Relaxed structures: CoNiBr4

Biaxial strain was applied to a sheet of CoNiBr4 in its plane. Positive strain is tensile. Only the atoms relaxed in the strained cells.

A sheet of CoNiBr4, spin-polarized, relaxed in PBE (GPAW) (doubtful):
6
Lattice="6.4759 0 0 0 3.7116 0 0 0 15.8906" pbc="T T F"
Br 4.297 0 6.54
Br 1.107 1.856 6.525
Co 0 0 7.945
Ni 3.238 1.856 7.945
Br 2.179 0 9.35
Br 5.369 1.856 9.366

A sheet of CoNiBr4, +0.75% biaxial strain in its plane, spin-polarized, relaxed in PBE (GPAW) (doubtful):
6
Lattice="6.5254 0 0 0 3.7391 0 0 0 15.8906" pbc="T T F"
Br 1.116 1.87 6.537
Br 4.33 0 6.55
Co 0 0 7.945
Ni 3.263 1.87 7.945
Br 2.196 0 9.34
Br 5.41 1.87 9.353

A sheet of CoNiBr4, +1.5% biaxial strain in its plane, spin-polarized, relaxed in PBE (GPAW) (doubtful):
6
Lattice="6.574 0 0 0 3.767 0 0 0 15.8906" pbc="T T F"
Br 1.124 1.883 6.549
Br 4.36 0 6.559
Co 0 0 7.945
Ni 3.287 1.883 7.945
Br 2.214 0 9.331
Br 5.45 1.883 9.341

A sheet of CoNiBr4, +2.25% biaxial strain in its plane, spin-polarized, relaxed in PBE (GPAW) (doubtful):
6
Lattice="6.6226 0 0 0 3.7948 0 0 0 15.8906" pbc="T T F"
Br 4.392 0 6.569
Br 1.132 1.897 6.561
Co 0 0 7.945
Ni 3.311 1.897 7.945
Br 2.23 0 9.322
Br 5.491 1.897 9.329
